HfSe2Br2 (P-1)

This crystal was built from ZrSe2Cl2 (P-1) by replacing Zr by Hf, then replacing Cl by Br.

Method
The geometry is from r2SCAN+D3(BJ) (our DFT code, 500 eV cutoff) under symmetry constraints. Values from the hybrid HSE06+D3(BJ) (our DFT code) and rVV10 (our DFT code) follow a separate relaxation.

Computing times, on virtual CPUs of a shared Intel Xeon server
Method | k-points | One run
r2SCAN+D3(BJ) (our DFT code) | 5×5×4 | 3 min on 1 CPU
rVV10 (our DFT code) | 5×5×4 | 2.3 min on 1 CPU
r2SCAN (VASP) | 5×5×4 | not given
HLE17 (VASP) | 5×5×4 | not given
RS-DDH (our DFT code) | 3×3×3 | 2 min on 2 CPUs
HSE06+D3(BJ) (our DFT code) | 3×3×2 | 2.6 min on 1 CPU
One run is the wall time to compute the 10-atom cell from scratch, at fixed geometry with those k-points, plus any analysis of its bands, orbitals and charges, which differs between methods. One run of RS-DDH (our DFT code) leaves out the run for its permittivity. Semilocal runs correct the energies, forces and stresses of HSE06+D3(BJ) (our DFT code) for a coarse k-mesh, and a single run's time leaves them out.

The formation energy's elemental references include the Br2 molecule. HSE06+D3(BJ) (our DFT code): In tests on layered crystals, this functional made a layer's own lattice about 1% too small, and put the layers about 3% too close. The HSE06+D3(BJ) k-mesh is coarse, which can put its gap about 0.05 eV off.

Structure
The crystal is triclinic (P-1). Its primitive cell in JSON:
{"lattice_angstrom": [[6.7492, 0.0023, -0.0146], [3.3731, 6.1823, -0.0636], [2.7371, 1.6231, 6.6016]], "species": ["Br", "Br", "Br", "Br", "Se", "Se", "Se", "Se", "Hf", "Hf"], "fractional": [[0.1748, 0.9842, 0.7629], [0.8252, 0.0158, 0.2371], [0.4034, 0.8646, 0.237], [0.5966, 0.1354, 0.763], [0.0828, 0.5801, 0.6774], [0.9172, 0.4199, 0.3226], [0.2556, 0.4699, 0.1173], [0.7444, 0.5301, 0.8827], [0.1386, 0.2194, 0.0008], [0.8614, 0.7806, 0.9992]]}

Properties
Property | Method and value
Band gap (eV) | r2SCAN+D3(BJ) gives 1.71, HSE06+D3(BJ) gives 2.20, rVV10 gives 1.30
Formation energy (eV/atom) | r2SCAN+D3(BJ) gives −1.352, HSE06+D3(BJ) gives −1.339, rVV10 gives −1.198
Volume per atom (Å³) | r2SCAN+D3(BJ) gives 27.63, HSE06+D3(BJ) gives 26.18, rVV10 gives 27.98
Bulk modulus (GPa) | rVV10 gives 26

In r2SCAN+D3(BJ) the gap is indirect; the valence edge is mainly Se p; the conduction edge is mainly Hf d and Se p.

Stability
At 0 K, r2SCAN+D3(BJ) finds no imaginary vibration at the zone centre.